Magnetic moments of SmMnCu4In (Pnma)

The starting structure is that of DyCu5Sn (Pnma), with Dy replaced by Sm, the Cu on one of its sites replaced by Mn, and Sn replaced by In.

VASP relaxed the atoms and the lattice in PBE, with PBE PAW potentials (Mn_pv, Cu, In_d, Sm_3), a 520 eV cutoff, Gaussian smearing of 0.1 eV and 3×5×3 k-points along the computed cell's own vectors. The spins are collinear and spin–orbit coupling is left out, so no moment has an orbital part. An atom's moment is the part within a sphere round it, so the atoms' moments needn't add up to the cell's. In a test, such moments on V to Ni lay typically 0.2 to 0.4 μB from measured ordered moments. In a test, a search of spin orders like the one below ended with antiparallel spins for three in four known antiferromagnets, and with parallel ones for seven in eight ferromagnets.

Computing times, on virtual CPUs of a shared Intel Xeon server
Method | k-points | Work | Runs | Total CPU time
PBE (VASP) | 3×5×3 | 1 cell of 28 atoms, relaxed | 6 | 7.2 h
A total includes any relaxation, mostly from another method's geometry, and further runs for band edges, spin states, other properties or references, whose cells and meshes can differ.

The 4f electrons of Sm are frozen in the core, as in Sm³⁺, so no computed moment includes theirs. By Hund's rules the free ion has 0.71 μB, from spin and orbit together, and a crystal's field can lower that. The PBE formation energy is against the pure elements, each relaxed by the same method, and has no fitted corrections. In a test on known compounds, such values lay typically 0.05 eV per atom from measured enthalpies, and over 0.18 in one case of ten. It doesn't show whether the crystal is stable against other compounds.

The crystal is orthorhombic (Pnma). Its 28-atom cell in fractional coordinates:
a, b, c = 8.458, 5.034, 10.797 Å; α, β, γ = 90°, 90°, 90°
Mn 0.0421 0.25 0.107
Mn 0.9579 0.75 0.893
Mn 0.4579 0.75 0.607
Mn 0.5421 0.25 0.393
Cu 0.3092 0.25 0.237
Cu 0.6908 0.75 0.763
Cu 0.1908 0.75 0.737
Cu 0.8092 0.25 0.263
Cu 0.0674 0.9979 0.3141
Cu 0.9326 0.0021 0.6859
Cu 0.4326 0.0021 0.8141
Cu 0.9326 0.4979 0.6859
Cu 0.5674 0.9979 0.1859
Cu 0.0674 0.5021 0.3141
Cu 0.5674 0.5021 0.1859
Cu 0.4326 0.4979 0.8141
Cu 0.4162 0.25 0.018
Cu 0.5838 0.75 0.982
Cu 0.0838 0.75 0.518
Cu 0.9162 0.25 0.482
In 0.1386 0.25 0.863
In 0.8614 0.75 0.137
In 0.3614 0.75 0.363
In 0.6385 0.25 0.637
Sm 0.2434 0.25 0.5633
Sm 0.7566 0.75 0.4367
Sm 0.2566 0.75 0.0633
Sm 0.7434 0.25 0.9367

Spin moments in μB, without the 4f electrons of Sm, in the same order of atoms:
PBE: 3.54 3.54 −3.54 −3.54 −0.01 −0.01 0.01 0.01 0.03 0.03 −0.03 0.03 −0.03 0.03 −0.03 −0.03 0.00 0.00 0.00 0.00 −0.06 −0.06 0.06 0.06 0.04 0.04 −0.04 −0.04

Property | Method and value
Net spin moment of the 28-atom cell, without the 4f electrons of Sm | PBE gives 0.00 μB
Formation energy | PBE gives −0.119 eV/atom
Volume | PBE gives 16.42 Å³ per atom

In PBE the state given has antiparallel spins that cancel, and no gap or one of under 0.1 eV. Its spins started with sizes of 4 μB on Mn. The crystal was first relaxed from a start with parallel spins, and two other patterns of signs were then tried at that geometry. The lower lay 35 meV per atom of Mn below the first state, so it was relaxed in its turn and is the one given. The first had parallel spins, with a net moment of 14.09 μB for this cell. An order that wasn't tried may lie lower. The relaxation kept the symmetry of the atoms and their starting spins. Any distortions of under 0.02 Å were then averaged out.